Relaxed structures: MgPb2Se3

In MgPb2Se3, every Mg atom was replaced by Zn, Cd or Sn. Each began in the structure of MgPb2Se3, and the atoms and the lattice relaxed within its symmetry.

MgPb2Se3 (P-3m1), relaxed in HSE06 (our DFT code):
{"group": "P-3m1", "cell": {"a": 4.189, "c": 10.415}, "sites": [["Mg", "1b", 0, 0, 0.5], ["Pb", "2d", "1/3", "2/3", 0.8222], ["Se", "1a", 0, 0, 0], ["Se", "2d", "1/3", "2/3", 0.3609]]}

MgPb2Se3 (P-3m1), relaxed in HISS+SOC (our DFT code):
{"group": "P-3m1", "cell": {"a": 4.174, "c": 10.38}, "sites": [["Mg", "1b", 0, 0, 0.5], ["Pb", "2d", "1/3", "2/3", 0.8229], ["Se", "1a", 0, 0, 0], ["Se", "2d", "1/3", "2/3", 0.3601]]}

MgPb2Se3 (P-3m1), relaxed in vdW-DF-C09 (SIESTA):
{"group": "P-3m1", "cell": {"a": 4.182, "c": 10.432}, "sites": [["Mg", "1b", 0, 0, 0.5], ["Pb", "2d", "1/3", "2/3", 0.8223], ["Se", "1a", 0, 0, 0], ["Se", "2d", "1/3", "2/3", 0.3614]]}

ZnPb2Se3 (P-3m1), unstable to distortion according to a learned potential, relaxed in r2SCAN (our DFT code):
{"group": "P-3m1", "cell": {"a": 4.138, "c": 10.354}, "sites": [["Pb", "2d", "1/3", "2/3", 0.8188], ["Se", "1a", 0, 0, 0], ["Se", "2d", "1/3", "2/3", 0.3673], ["Zn", "1b", 0, 0, 0.5]]}

ZnPb2Se3 (P-3m1), unstable to distortion according to a learned potential, relaxed in PBEsol (our DFT code):
{"group": "P-3m1", "cell": {"a": 4.096, "c": 10.218}, "sites": [["Pb", "2d", "1/3", "2/3", 0.8184], ["Se", "1a", 0, 0, 0], ["Se", "2d", "1/3", "2/3", 0.3685], ["Zn", "1b", 0, 0, 0.5]]}

ZnPb2Se3 (P-3m1), unstable to distortion according to a learned potential, relaxed in HSE06 (our DFT code):
{"group": "P-3m1", "cell": {"a": 4.147, "c": 10.314}, "sites": [["Pb", "2d", "1/3", "2/3", 0.8191], ["Se", "1a", 0, 0, 0], ["Se", "2d", "1/3", "2/3", 0.3666], ["Zn", "1b", 0, 0, 0.5]]}

ZnPb2Se3 (P-3m1), unstable to distortion according to a learned potential, relaxed in HISS+SOC (our DFT code):
{"group": "P-3m1", "cell": {"a": 4.125, "c": 10.28}, "sites": [["Pb", "2d", "1/3", "2/3", 0.8195], ["Se", "1a", 0, 0, 0], ["Se", "2d", "1/3", "2/3", 0.3665], ["Zn", "1b", 0, 0, 0.5]]}

ZnPb2Se3 (P-3m1), unstable to distortion according to a learned potential, relaxed in vdW-DF-C09 (SIESTA):
{"group": "P-3m1", "cell": {"a": 4.13, "c": 10.323}, "sites": [["Pb", "2d", "1/3", "2/3", 0.8183], ["Se", "1a", 0, 0, 0], ["Se", "2d", "1/3", "2/3", 0.3683], ["Zn", "1b", 0, 0, 0.5]]}

CdPb2Se3 (P-3m1), relaxed in r2SCAN (our DFT code):
{"group": "P-3m1", "cell": {"a": 4.25, "c": 10.422}, "sites": [["Cd", "1b", 0, 0, 0.5], ["Pb", "2d", "1/3", "2/3", 0.8244], ["Se", "1a", 0, 0, 0], ["Se", "2d", "1/3", "2/3", 0.3542]]}

CdPb2Se3 (P-3m1), relaxed in HISS+SOC (our DFT code):
{"group": "P-3m1", "cell": {"a": 4.229, "c": 10.36}, "sites": [["Cd", "1b", 0, 0, 0.5], ["Pb", "2d", "1/3", "2/3", 0.825], ["Se", "1a", 0, 0, 0], ["Se", "2d", "1/3", "2/3", 0.3539]]}

CdPb2Se3 (P-3m1), relaxed in vdW-DF-C09 (SIESTA):
{"group": "P-3m1", "cell": {"a": 4.235, "c": 10.349}, "sites": [["Cd", "1b", 0, 0, 0.5], ["Pb", "2d", "1/3", "2/3", 0.8236], ["Se", "1a", 0, 0, 0], ["Se", "2d", "1/3", "2/3", 0.3562]]}

SnPb2Se3 (P-3m1), relaxed in HSE06 (our DFT code):
{"group": "P-3m1", "cell": {"a": 4.328, "c": 10.608}, "sites": [["Pb", "2d", "1/3", "2/3", 0.8306], ["Se", "1a", 0, 0, 0], ["Se", "2d", "1/3", "2/3", 0.3398], ["Sn", "1b", 0, 0, 0.5]]}

SnPb2Se3 (P-3m1), relaxed in HISS+SOC (our DFT code):
{"group": "P-3m1", "cell": {"a": 4.304, "c": 10.557}, "sites": [["Pb", "2d", "1/3", "2/3", 0.8309], ["Se", "1a", 0, 0, 0], ["Se", "2d", "1/3", "2/3", 0.3403], ["Sn", "1b", 0, 0, 0.5]]}

SnPb2Se3 (P-3m1), relaxed in vdW-DF-C09 (SIESTA):
{"group": "P-3m1", "cell": {"a": 4.321, "c": 10.597}, "sites": [["Pb", "2d", "1/3", "2/3", 0.8309], ["Se", "1a", 0, 0, 0], ["Se", "2d", "1/3", "2/3", 0.3393], ["Sn", "1b", 0, 0, 0.5]]}

CdPb2Se3 (P-3m1), held on the lattice of MgPb2Se3, relaxed in r2SCAN (our DFT code):
{"group": "P-3m1", "cell": {"a": 4.188, "c": 10.454}, "sites": [["Cd", "1b", 0, 0, 0.5], ["Pb", "2d", "1/3", "2/3", 0.8244], ["Se", "1a", 0, 0, 0], ["Se", "2d", "1/3", "2/3", 0.3542]]}

CdPb2Se3 (P-3m1), held on the lattice of MgPb2Se3, relaxed in PBEsol (our DFT code):
{"group": "P-3m1", "cell": {"a": 4.157, "c": 10.312}, "sites": [["Cd", "1b", 0, 0, 0.5], ["Pb", "2d", "1/3", "2/3", 0.8242], ["Se", "1a", 0, 0, 0], ["Se", "2d", "1/3", "2/3", 0.3551]]}

CdPb2Se3 (P-3m1), held on the lattice of MgPb2Se3, relaxed in HSE06 (our DFT code):
{"group": "P-3m1", "cell": {"a": 4.188, "c": 10.414}, "sites": [["Cd", "1b", 0, 0, 0.5], ["Pb", "2d", "1/3", "2/3", 0.8245], ["Se", "1a", 0, 0, 0], ["Se", "2d", "1/3", "2/3", 0.354]]}

CdPb2Se3 (P-3m1), held on the lattice of MgPb2Se3, relaxed in HISS+SOC (our DFT code):
{"group": "P-3m1", "cell": {"a": 4.175, "c": 10.376}, "sites": [["Cd", "1b", 0, 0, 0.5], ["Pb", "2d", "1/3", "2/3", 0.8249], ["Se", "1a", 0, 0, 0], ["Se", "2d", "1/3", "2/3", 0.3539]]}

CdPb2Se3 (P-3m1), held on the lattice of MgPb2Se3, relaxed in vdW-DF-C09 (SIESTA):
{"group": "P-3m1", "cell": {"a": 4.182, "c": 10.43}, "sites": [["Cd", "1b", 0, 0, 0.5], ["Pb", "2d", "1/3", "2/3", 0.8235], ["Se", "1a", 0, 0, 0], ["Se", "2d", "1/3", "2/3", 0.3561]]}
